Relaxed structures: HfO2

One point defect at a time was put into HfO2: O vacancy (4-fold site); Hf vacancy; Hf interstitial. The perfect cell has 24 atoms. Its lattice was held, and the atoms relaxed.

A neutral Hf vacancy in HfO2 (P21/c), 24-atom cell, spin-polarized, relaxed in PBE:
23
Lattice="4.2683 0 5.2723 -5.1613 5.2117 0.0052 -5.1613 -5.2117 0.0052" pbc="T T T"
O -7.919 -1.246 0.045
O -7.463 1.389 0.062
O -2.274 1.287 0.252
O -5.547 -0.988 0.852
O -0.44 -0.831 0.868
Hf -8.972 0.214 1.112
Hf -3.893 0.233 1.115
Hf -1.726 -2.375 1.539
Hf -1.735 2.834 1.527
O -5.235 -3.627 1.748
O -5.101 1.769 1.783
O -3.159 -1.163 2.449
O -2.64 -4.003 2.595
O -3.305 3.936 2.587
O -2.818 1.296 2.788
O -0.921 -1.723 3.485
O -1.254 3.521 3.474
Hf -4.327 2.414 3.765
Hf -2.272 -0.293 4.133
Hf 2.932 0.001 4.205
O -0.391 0.605 4.366
O -5.547 0.896 4.467
O 1.46 -1.317 5.161

A neutral Hf interstitial in HfO2 (P21/c), 24-atom cell, relaxed in PBE:
25
Lattice="4.2683 0 5.2723 -5.1613 5.2117 0.0052 -5.1613 -5.2117 0.0052" pbc="T T T"
O -7.374 1.333 0.011
O -2.159 1.416 0.038
O -0.607 -0.795 0.796
O -5.752 -0.764 0.996
Hf -9.065 0.244 1.048
Hf -3.93 0.196 1.081
Hf -1.717 -2.401 1.5
O -5.046 1.823 1.698
Hf -1.9 2.83 1.731
O -5.254 -3.531 1.916
O -3.351 -1.326 2.573
O -2.74 1.101 2.648
O -3.363 4.101 2.622
O -2.753 -3.895 2.697
O -0.848 -1.688 3.352
Hf -4.204 2.373 3.538
O -1.058 3.379 3.571
Hf -4.386 -2.82 3.77
Hf -2.2 -0.254 4.227
Hf 2.988 -0.205 4.183
O -5.513 0.755 4.278
O -0.335 0.786 4.469
O 1.217 -1.426 5.227
Hf -0.919 -2.61 5.27
O -3.893 -1.342 5.264
